Crystal record: Pt2PdTiSi4 (Pm)

This crystal was built from Pt2PdNiSi4 (Pm; itself made from PtSi by substitution) by replacing Ni by Ti.

Structure relaxed by PBE in the program Quantum ESPRESSO. Relaxed separately: the machine-learned potential PET-OMat-S.

Computing times, on virtual CPUs of a shared server
Method | k-points | One run
PBE (Quantum ESPRESSO) | 7×11×7 | 3.2 min on 8 CPUs
PET-OMat-S | n/a | under 1 s on 1 CPU
One run is the wall time to compute the 8-atom cell from scratch, at fixed geometry with those k-points, plus any analysis of its bands, orbitals and charges, which differs between methods.

The density of states is a broadened average over interpolated bands, and can be 20% or more from the value at the Fermi level itself.

data_Pt2PdTiSi4
_symmetry_space_group_name_H-M 'Pm'
_symmetry_Int_Tables_number 6
_cell_length_a 5.594
_cell_length_b 3.525
_cell_length_c 6.25
_cell_angle_alpha 90
_cell_angle_beta 90.25
_cell_angle_gamma 90
loop_
_atom_site_label
_atom_site_fract_x
_atom_site_fract_y
_atom_site_fract_z
Si1 0.6708 0 0.0614
Si2 0.3413 0.5 0.9262
Si3 0.1617 0 0.4305
Si4 0.8226 0.5 0.5821
Ti1 0.4904 0.5 0.3071
Pd1 0.009 0 0.8103
Pt1 0.5045 0 0.6769
Pt2 0.9997 0.5 0.2055

Property | Method and value
Formation energy (eV/atom) | PBE gives −0.570, PET-OMat-S gives −0.568
Volume per atom (Å³) | PBE gives 15.41, PET-OMat-S gives 15.36
Bulk modulus (GPa) | PET-OMat-S gives 147
Density of states at E_F (states/eV per atom) | PBE gives 0.58

It has no band gap in PBE.

At 0 K, PET-OMat-S finds no imaginary vibration in a supercell of 16 atoms.